Relaxed structures: Sb2S3

In Sb2S3, one Sb atom in 16 (5-fold site) was replaced by Co, Cu or Mo. All runs used one cell of 40 atoms, in which the atoms and the lattice relaxed.

Co substituting for Sb (5-fold site) in Sb2S3 (Pnma), 1 in 16, relaxed in r2SCAN+rVV10 (our DFT code):
40
Lattice="0 -7.6029 0 11.4603 0 -0.0977 -0.0958 3.8014 11.2029" pbc="T T T"
Sb 7.47 -4.733 0.231
Sb 7.47 -0.969 0.231
S 1.448 -4.761 0.683
S 1.448 -0.941 0.683
S 5.095 -4.473 1.004
S 5.095 -1.229 1.004
Sb 0.29 -6.653 1.901
Sb 0.335 -2.851 1.919
S 7.845 -6.652 2.039
S 8.061 -2.851 2.075
S 2.323 -2.851 3.487
Sb 5.987 -2.851 3.457
S 2.277 0.95 3.473
Sb 5.899 0.95 3.683
S 10.822 -4.745 4.134
S 10.822 -0.957 4.134
S 7.01 -4.75 4.841
S 7.01 -0.952 4.841
Sb 1.624 -4.753 5.22
Sb 1.624 -0.949 5.22
Sb 9.69 -2.851 5.879
Sb 9.687 0.95 5.897
S 4.252 0.95 6.239
S 4.069 -2.851 6.52
S 0.477 -2.851 6.978
S 0.483 0.95 6.995
Sb 5.325 -4.768 7.587
Sb 5.325 -0.934 7.587
S 9.043 -4.753 7.658
S 9.043 -0.949 7.658
Sb 11.079 -0.949 9.159
Sb 11.079 2.85 9.159
S 3.499 -0.639 9.309
S 3.499 2.54 9.309
S 6.223 -2.851 9.781
S 6.303 0.95 9.755
S 9.956 -2.851 10.426
S 9.981 0.95 10.437
Co 4.368 0.95 10.707
Sb 3.951 -2.851 10.804

Co substituting for Sb (5-fold site) in Sb2S3 (Pnma), 1 in 16, relaxed in rVV10 (our DFT code):
40
Lattice="0 -7.7714 0 11.4982 0 -0.1046 -0.1023 3.8857 11.267" pbc="T T T"
Sb 7.529 -4.841 0.249
Sb 7.529 -0.988 0.249
S 1.455 -4.882 0.661
S 1.455 -0.946 0.661
S 5.093 -4.56 1.029
S 5.093 -1.268 1.029
Sb 0.252 -6.8 1.903
Sb 0.337 -2.914 1.919
S 7.92 -6.8 2.063
S 8.131 -2.914 2.107
S 2.399 -2.914 3.49
Sb 5.976 -2.914 3.474
S 2.329 0.971 3.472
Sb 5.886 0.971 3.715
S 10.851 -4.843 4.108
S 10.851 -0.985 4.108
S 7.024 -4.863 4.883
S 7.024 -0.966 4.883
Sb 1.658 -4.861 5.229
Sb 1.658 -0.968 5.229
Sb 9.699 -2.914 5.911
Sb 9.692 0.971 5.927
S 4.25 0.971 6.255
S 4.082 -2.914 6.536
S 0.49 -2.914 7.049
S 0.496 0.971 7.061
Sb 5.355 -4.872 7.628
Sb 5.355 -0.956 7.628
S 9.021 -4.862 7.694
S 9.021 -0.966 7.694
Sb 11.132 -0.968 9.205
Sb 11.132 2.911 9.205
S 3.465 -0.638 9.372
S 3.465 2.581 9.372
S 6.25 -2.914 9.814
S 6.306 0.971 9.799
S 9.967 -2.914 10.487
S 10.001 0.971 10.506
Co 4.352 0.971 10.781
Sb 3.933 -2.914 10.863

Co substituting for Sb (5-fold site) in Sb2S3 (Pnma), 1 in 16, relaxed in LDA (CP2K):
40
Lattice="0 -7.5851 0 11.0837 0 -0.0923 -0.0908 3.7926 10.8113" pbc="T T T"
Sb 7.327 -4.726 0.238
Sb 7.327 -0.963 0.238
S 1.409 -4.777 0.617
S 1.409 -0.912 0.617
S 4.904 -4.431 1.003
S 4.904 -1.258 1.003
Sb 0.144 -6.637 1.82
Sb 0.249 -2.844 1.842
S 7.68 -6.637 2.002
S 7.871 -2.844 2.059
S 2.35 -2.844 3.313
Sb 5.679 -2.844 3.348
S 2.267 0.948 3.292
Sb 5.596 0.948 3.604
S 10.45 -4.722 3.913
S 10.45 -0.967 3.913
S 6.804 -4.751 4.706
S 6.804 -0.938 4.706
Sb 1.649 -4.745 5.025
Sb 1.649 -0.944 5.025
Sb 9.297 -2.844 5.66
Sb 9.291 0.948 5.67
S 4.075 0.948 5.983
S 3.937 -2.844 6.243
S 0.485 -2.844 6.77
S 0.492 0.948 6.786
Sb 5.24 -4.747 7.329
Sb 5.24 -0.942 7.329
S 8.671 -4.747 7.413
S 8.671 -0.942 7.413
Sb 10.824 -0.943 8.837
Sb 10.824 2.84 8.837
S 3.326 -0.601 9.012
S 3.326 2.497 9.012
S 6.035 -2.844 9.396
S 6.053 0.948 9.396
S 9.593 -2.844 10.065
S 9.631 0.948 10.092
Co 4.173 0.948 10.38
Sb 3.75 -2.844 10.471

Cu substituting for Sb (5-fold site) in Sb2S3 (Pnma), 1 in 16, spin-polarized, relaxed in r2SCAN+rVV10 (our DFT code):
40
Lattice="0 -7.6124 0 11.478 0 -0.0703 -0.0681 3.8062 11.1831" pbc="T T T"
Sb 7.443 -4.735 0.256
Sb 7.443 -0.974 0.256
S 1.447 -4.771 0.684
S 1.447 -0.938 0.684
S 5.113 -4.558 1.116
S 5.113 -1.151 1.116
Sb 0.291 -6.661 1.907
Sb 0.335 -2.855 1.913
S 7.939 -6.661 2.068
S 8.067 -2.855 2.082
S 2.332 -2.855 3.475
Sb 6.012 -2.855 3.514
S 2.295 0.952 3.464
Sb 5.974 0.952 3.641
S 10.855 -4.752 4.155
S 10.855 -0.957 4.155
S 7.054 -4.759 4.864
S 7.054 -0.95 4.864
Sb 1.642 -4.759 5.207
Sb 1.642 -0.951 5.207
Sb 9.727 -2.855 5.905
Sb 9.721 0.952 5.921
S 4.253 0.952 6.244
S 4.131 -2.855 6.422
S 0.502 -2.855 6.972
S 0.501 0.952 6.989
Sb 5.321 -4.774 7.574
Sb 5.321 -0.936 7.574
S 9.08 -4.756 7.676
S 9.08 -0.953 7.676
Sb 11.122 -0.954 9.173
S 3.447 -0.728 9.244
S 3.447 2.631 9.244
Sb 11.122 2.857 9.173
S 6.468 0.952 9.683
S 6.235 -2.855 9.776
S 9.994 -2.855 10.442
S 10.039 0.952 10.459
Cu 4.371 0.952 10.68
Sb 3.961 -2.855 10.801

Cu substituting for Sb (5-fold site) in Sb2S3 (Pnma), 1 in 16, spin-polarized, relaxed in rVV10 (our DFT code):
40
Lattice="0 -7.7874 0 11.5197 0 -0.068 -0.0657 3.8937 11.2453" pbc="T T T"
Sb 7.495 -4.848 0.287
Sb 7.495 -0.993 0.287
S 1.454 -4.894 0.664
S 1.454 -0.947 0.664
S 5.113 -4.663 1.165
S 5.113 -1.178 1.165
Sb 0.258 -6.814 1.906
Sb 0.334 -2.92 1.913
S 8.023 -6.814 2.1
S 8.139 -2.92 2.12
S 2.409 -2.92 3.475
Sb 6.008 -2.92 3.548
S 2.353 0.973 3.461
Sb 5.969 0.973 3.672
S 10.893 -4.856 4.139
S 10.893 -0.985 4.139
S 7.079 -4.875 4.914
S 7.079 -0.966 4.914
Sb 1.682 -4.87 5.213
Sb 1.682 -0.971 5.213
Sb 9.744 -2.92 5.946
Sb 9.736 0.973 5.96
S 4.264 0.973 6.259
S 4.156 -2.92 6.43
S 0.519 -2.92 7.043
S 0.519 0.973 7.053
Sb 5.361 -4.884 7.613
Sb 5.361 -0.957 7.613
S 9.067 -4.868 7.722
S 9.067 -0.973 7.722
Sb 11.183 -0.974 9.227
Sb 11.183 2.921 9.227
S 3.418 -0.742 9.295
S 3.418 2.689 9.295
S 6.486 0.973 9.715
S 6.272 -2.92 9.811
S 10.019 -2.92 10.513
S 10.068 0.973 10.535
Cu 4.363 0.973 10.748
Sb 3.951 -2.92 10.857

Cu substituting for Sb (5-fold site) in Sb2S3 (Pnma), 1 in 16, spin-polarized, relaxed in LDA (CP2K) (doubtful):
40
Lattice="0 -7.5763 0 11.127 0 -0.0527 -0.0515 3.7882 10.7533" pbc="T T T"
Sb 7.283 -4.694 0.238
Sb 7.283 -0.988 0.238
S 1.416 -4.778 0.618
S 1.416 -0.904 0.618
S 4.912 -4.491 1.109
S 4.912 -1.191 1.109
Sb 0.144 -6.629 1.829
Sb 0.254 -2.841 1.831
S 7.754 -6.629 2.016
S 7.876 -2.841 2.064
S 2.378 -2.841 3.287
S 2.298 0.947 3.265
Sb 5.721 -2.841 3.433
Sb 5.693 0.947 3.544
S 10.518 -4.722 3.934
S 10.518 -0.96 3.934
S 6.868 -4.749 4.741
S 6.868 -0.933 4.741
Sb 1.683 -4.737 4.995
Sb 1.683 -0.945 4.995
Sb 9.367 -2.841 5.702
Sb 9.355 0.947 5.693
S 4.093 0.947 5.961
S 4.008 -2.841 6.131
S 0.523 -2.841 6.759
S 0.51 0.947 6.769
Sb 5.251 -4.762 7.317
Sb 5.251 -0.921 7.317
S 8.73 -4.731 7.428
S 8.73 -0.951 7.428
Sb 10.895 -0.949 8.845
Sb 10.895 2.843 8.845
S 3.274 -0.674 8.922
S 3.274 2.568 8.922
S 6.394 0.947 9.169
S 6.065 -2.841 9.345
S 9.651 -2.841 10.079
S 9.731 0.947 10.13
Cu 4.26 0.947 10.282
Sb 3.776 -2.841 10.431

Mo substituting for Sb (5-fold site) in Sb2S3 (Pnma), 1 in 16, spin-polarized, relaxed in r2SCAN+rVV10 (our DFT code):
40
Lattice="0 -7.6332 0 11.4435 0 -0.0313 -0.0309 3.8166 11.202" pbc="T T T"
Sb 7.418 -4.761 0.314
Sb 7.418 -0.963 0.314
S 1.46 -4.737 0.678
S 1.46 -0.988 0.678
S 5.081 -4.621 1.192
S 5.081 -1.104 1.192
Sb 0.363 -6.679 1.943
Sb 0.32 -2.862 1.939
S 7.941 -6.679 2.089
S 8.051 -2.862 2.11
S 2.333 -2.862 3.476
S 2.362 0.954 3.462
Sb 6.017 -2.862 3.577
Sb 5.982 0.954 3.703
S 10.864 -4.784 4.187
S 10.864 -0.941 4.187
S 7.088 -4.775 4.892
S 7.088 -0.95 4.892
Sb 1.679 -4.769 5.218
Sb 1.679 -0.956 5.218
Sb 9.738 0.954 5.95
Sb 9.723 -2.862 5.98
S 4.273 0.954 6.272
S 4.211 -2.862 6.363
S 0.55 -2.862 6.967
S 0.544 0.954 6.988
Sb 5.342 -4.775 7.581
Sb 5.342 -0.95 7.581
S 9.083 -4.763 7.718
S 9.083 -0.962 7.718
Sb 11.115 -0.954 9.234
S 3.404 -0.813 9.196
S 3.404 2.721 9.196
Sb 11.115 2.862 9.234
S 6.244 -2.862 9.814
S 6.329 0.954 9.776
S 10.01 -2.862 10.503
S 10.014 0.954 10.495
Sb 3.963 -2.862 10.792
Mo 4.216 0.954 10.794

Mo substituting for Sb (5-fold site) in Sb2S3 (Pnma), 1 in 16, spin-polarized, relaxed in rVV10 (our DFT code):
40
Lattice="0 -7.7989 0 11.492 0 -0.0431 -0.0423 3.8994 11.2675" pbc="T T T"
Sb 7.491 -4.869 0.33
Sb 7.491 -0.98 0.33
S 1.467 -4.85 0.662
S 1.467 -0.999 0.662
S 5.089 -4.703 1.204
S 5.089 -1.146 1.204
Sb 0.319 -6.824 1.944
Sb 0.302 -2.925 1.935
S 8.014 -6.824 2.107
S 8.13 -2.925 2.137
S 2.392 -2.925 3.482
S 2.403 0.975 3.467
Sb 6.009 -2.925 3.594
Sb 5.962 0.975 3.731
S 10.891 -4.884 4.164
S 10.891 -0.965 4.164
S 7.107 -4.887 4.926
S 7.107 -0.962 4.926
Sb 1.703 -4.873 5.229
Sb 1.703 -0.976 5.229
Sb 9.733 -2.925 6.017
Sb 9.743 0.975 5.991
S 4.279 0.975 6.28
S 4.226 -2.925 6.374
S 0.553 -2.925 7.045
S 0.549 0.975 7.064
Sb 5.38 -4.877 7.613
Sb 5.38 -0.972 7.613
S 9.066 -4.868 7.762
S 9.066 -0.981 7.762
Sb 11.182 -0.973 9.283
S 3.381 -0.809 9.254
S 3.381 2.758 9.254
Sb 11.182 2.922 9.283
S 6.279 -2.925 9.836
S 6.339 0.975 9.804
S 10.034 -2.925 10.569
S 10.041 0.975 10.564
Sb 3.953 -2.925 10.841
Mo 4.219 0.975 10.849

Mo substituting for Sb (5-fold site) in Sb2S3 (Pnma), 1 in 16, spin-polarized, relaxed in LDA (CP2K):
40
Lattice="0 -7.607 0 11.0443 0 -0.0373 -0.0367 3.8035 10.8176" pbc="T T T"
Sb 7.267 -4.748 0.31
Sb 7.267 -0.957 0.31
S 1.436 -4.727 0.616
S 1.436 -0.978 0.616
S 4.873 -4.576 1.169
S 4.873 -1.129 1.169
Sb 0.216 -6.656 1.862
Sb 0.207 -2.853 1.859
S 7.746 -6.656 2.044
S 7.848 -2.853 2.083
S 2.34 -2.853 3.306
S 2.338 0.951 3.291
Sb 5.691 -2.853 3.474
Sb 5.643 0.951 3.6
S 10.452 -4.759 3.966
S 10.452 -0.946 3.966
S 6.853 -4.77 4.745
S 6.853 -0.935 4.745
Sb 1.689 -4.754 5.026
Sb 1.689 -0.951 5.026
Sb 9.308 -2.853 5.76
Sb 9.305 0.951 5.754
S 4.091 0.951 6.008
S 4.06 -2.853 6.094
S 0.549 -2.853 6.781
S 0.546 0.951 6.8
Sb 5.252 -4.755 7.314
Sb 5.252 -0.95 7.314
S 8.681 -4.75 7.485
S 8.681 -0.955 7.485
Sb 10.845 -0.946 8.917
S 3.225 -0.771 8.886
S 3.225 2.673 8.886
Sb 10.845 2.848 8.917
S 6.052 -2.853 9.413
S 6.047 0.951 9.411
S 9.631 -2.853 10.154
S 9.635 0.951 10.154
Sb 3.759 -2.853 10.441
Mo 3.992 0.951 10.45
